Relaxed structures: TiPtGe

A uniaxial stress strained TiPtGe along [111]. Positive strain is tensile. The atoms and the rest of the lattice relaxed, so that the only stress is the imposed one.

TiPtGe (F-43m), relaxed in rMS-RPBEl (VASP):
{"group": "F-43m", "cell": {"a": 5.954}, "sites": [["Ge", "4b", 0, 0, 0.5], ["Pt", "4d", 0.25, 0.25, 0.75], ["Ti", "4a", 0, 0, 0]]}

TiPtGe (F-43m), -1% uniaxial strain along [111], relaxed in r2SCAN (VASP):
{"group": "R3m", "cell": {"a": 4.219, "c": 10.202}, "sites": [["Ge", "3a", 0, 0, 0.499], ["Pt", "3a", 0, 0, 0.7501], ["Ti", "3a", 0, 0, 0.001]]}

TiPtGe (F-43m), -1% uniaxial strain along [111], relaxed in PBEsol (Quantum ESPRESSO):
{"group": "R3m", "cell": {"a": 4.194, "c": 10.142}, "sites": [["Ge", "3a", 0, 0, 0.4989], ["Pt", "3a", 0, 0, 0.7501], ["Ti", "3a", 0, 0, 0.001]]}

TiPtGe (F-43m), -1% uniaxial strain along [111], relaxed in rMS-RPBEl (VASP):
{"group": "R3m", "cell": {"a": 4.222, "c": 10.209}, "sites": [["Ge", "3a", 0, 0, 0.501], ["Pt", "3a", 0, 0, 0.25], ["Ti", "3a", 0, 0, 0.9989]]}

TiPtGe (F-43m), +1% uniaxial strain along [111], relaxed in r2SCAN (VASP):
{"group": "R3m", "cell": {"a": 4.196, "c": 10.408}, "sites": [["Ge", "3a", 0, 0, 0.499], ["Pt", "3a", 0, 0, 0.25], ["Ti", "3a", 0, 0, 0.0009]]}

TiPtGe (F-43m), +1% uniaxial strain along [111], relaxed in PBEsol (Quantum ESPRESSO):
{"group": "R3m", "cell": {"a": 4.171, "c": 10.347}, "sites": [["Ge", "3a", 0, 0, 0.5011], ["Pt", "3a", 0, 0, 0.7499], ["Ti", "3a", 0, 0, 0.999]]}

TiPtGe (F-43m), +1% uniaxial strain along [111], relaxed in rMS-RPBEl (VASP):
{"group": "R3m", "cell": {"a": 4.198, "c": 10.415}, "sites": [["Ge", "3a", 0, 0, 0.5007], ["Pt", "3a", 0, 0, 0.7501], ["Ti", "3a", 0, 0, 0.9991]]}

TiPtGe (F-43m), +2% uniaxial strain along [111], relaxed in r2SCAN (VASP):
{"group": "R3m", "cell": {"a": 4.184, "c": 10.511}, "sites": [["Ge", "3a", 0, 0, 0.4981], ["Pt", "3a", 0, 0, 0.2501], ["Ti", "3a", 0, 0, 0.0018]]}

TiPtGe (F-43m), +2% uniaxial strain along [111], relaxed in PBEsol (Quantum ESPRESSO):
{"group": "R3m", "cell": {"a": 4.159, "c": 10.449}, "sites": [["Ge", "3a", 0, 0, 0.4979], ["Pt", "3a", 0, 0, 0.2501], ["Ti", "3a", 0, 0, 0.0019]]}

TiPtGe (F-43m), +2% uniaxial strain along [111], relaxed in rMS-RPBEl (VASP):
{"group": "R3m", "cell": {"a": 4.187, "c": 10.519}, "sites": [["Ge", "3a", 0, 0, 0.5013], ["Pt", "3a", 0, 0, 0.7502], ["Ti", "3a", 0, 0, 0.9985]]}

TiPtGe (F-43m), +2% uniaxial strain along [111], other dimensions held, relaxed in r2SCAN (VASP):
{"group": "R3m", "cell": {"a": 4.207, "c": 10.511}, "sites": [["Ge", "3a", 0, 0, 0.5015], ["Pt", "3a", 0, 0, 0.7499], ["Ti", "3a", 0, 0, 0.9986]]}

TiPtGe (F-43m), +2% uniaxial strain along [111], other dimensions held, relaxed in PBEsol (Quantum ESPRESSO):
{"group": "R3m", "cell": {"a": 4.182, "c": 10.449}, "sites": [["Ge", "3a", 0, 0, 0.5016], ["Pt", "3a", 0, 0, 0.7499], ["Ti", "3a", 0, 0, 0.9985]]}

TiPtGe (F-43m), +2% uniaxial strain along [111], other dimensions held, relaxed in rMS-RPBEl (VASP):
{"group": "R3m", "cell": {"a": 4.21, "c": 10.519}, "sites": [["Ge", "3a", 0, 0, 0.5009], ["Pt", "3a", 0, 0, 0.7502], ["Ti", "3a", 0, 0, 0.9989]]}
